Crystal record: PdWS4 (Imma)

This crystal was derived from SnMoS4 (Imma; itself made from SnS2 by substitution) by replacing Sn by Pd, then replacing Mo by W.

The geometry is from PBEsol (GPAW, 500 eV cutoff) under symmetry constraints. Values from the machine-learned potential PET-OMat-S follow a separate relaxation.

Computing times, on virtual CPUs of a shared server
Method | k-points | One run
PBEsol (GPAW) | 7×7×7 | 3.5 min on 8 CPUs
PET-OMat-S | n/a | under 1 s on 1 CPU
One run is the wall time to compute the 12-atom cell from scratch, at fixed geometry with those k-points, plus any analysis of its bands, orbitals and charges, which differs between methods.

A machine-learned potential finds that this structure, once disturbed, distorts and gains at least 28 meV per atom. The density of states is a broadened average over interpolated bands, and can be 20% or more from the value at the Fermi level itself. The formation energy's elemental references include the S8 molecule.

Orthorhombic, Imma (No. 74), with a = 6.518 Å, b = 7.264 Å, c = 9.766 Å
S 8i (0.247, 1/4, 0.508), 8h (0, 0.006, 0.745)
W 4d (1/4, 1/4, 3/4)
Pd 4b (0, 0, 1/2)

Property | PBEsol | PET-OMat-S
Formation energy (eV/atom) | −0.350 | −0.292
Volume per atom (Å³) | 19.27 | 20.43
Bulk modulus (GPa) | n/a | 40
Density of states within 0.4 eV of E_F (states/eV per atom) | 0.53 | n/a

It has no band gap in PBEsol, and the states at the Fermi level are mainly W d, S p and Pd d.

At 0 K, PET-OMat-S finds it unstable, with imaginary vibration at the zone centre (down to 109i cm⁻¹).